Computed properties of BaPd2Bi2 (P4/mmm)

BaPd2Bi2 was derived from BaPd2As2 (P4/mmm) by replacing As by Bi.

Structure relaxed by PBEsol in the program VASP. Relaxed separately: the machine-learned potential PET-OMat-S.

Computing times, on virtual CPUs of a shared server
Method | k-points | One run
PBEsol (VASP) | 8×8×6 | 2.9 min on 1 CPU
LAK (VASP) | 8×8×6 | 4.6 min on 2 CPUs
PET-OMat-S | n/a | under 1 s on 1 CPU
One run is the wall time to compute the 5-atom cell from scratch, at fixed geometry with those k-points, plus any analysis of its bands, orbitals and charges, which differs between methods.

A machine-learned potential finds that this structure, once disturbed, distorts and gains at least 36 meV per atom. The plasma energy is the unscreened one, from the bands' slopes on the Fermi surface, which was sampled on a fine grid of its own, and not on the k-mesh. It is not the plasmon's energy, which is shifted by transitions between bands. Among metals that have been measured, Drude fits to optical data mostly come within 10% of such values for simple and noble metals. They are up to about 40% lower for transition metals and their compounds, and lower still for strongly correlated ones. The mean over directions is a root mean square. Spin-orbit coupling can matter with Bi: in tests on metals with 5d elements, it lowered the plasma energy by 5% typically and 17% at most. The product ρλ of resistivity and mean free path follows from the Fermi surface alone, which was sampled on a fine grid of its own, and not on the k-mesh. It assumes one mean free path λ for all electrons, and gives neither ρ nor λ by itself. The smaller it is, the less resistivity a thin film's or wire's surfaces add. As a guide to real films it is rough: among metals that have been measured, fits to resistivity against thickness match it for some, and are larger for most, at times tenfold. The mean over directions is a harmonic one. Spin-orbit coupling can matter with Bi: in tests on W and Pt, it raised ρλ by 10 to 25%.

The crystal is tetragonal (P4/mmm). Its primitive cell in extended XYZ format, in Å:
5
Lattice="4.5857 0 0 0 4.5857 0 0 0 6.3308" pbc="T T T"
Bi 2.293 2.293 4.733
Bi 2.293 2.293 1.598
Pd 2.293 0 3.165
Pd 0 2.293 3.165
Ba 0 0 0

Method | Formation energy (eV/atom) | Volume per atom (Å³) | Drude plasma energy (mean over directions), in eV | Resistivity times mean free path, ρλ (mean over directions), in 10⁻¹⁶ Ω m²
PBEsol | −0.500 | 26.63 | 4.29 | 19.2
PET-OMat-S | −0.489 | 28.00 | n/a | n/a

It has no band gap in PBEsol, and the states at the Fermi level are mainly Pd d and Bi p.

At 0 K, PBEsol finds no imaginary vibration at the zone centre, though PET-OMat-S finds it unstable, with imaginary vibration in a supercell of 40 atoms (down to 51i cm⁻¹).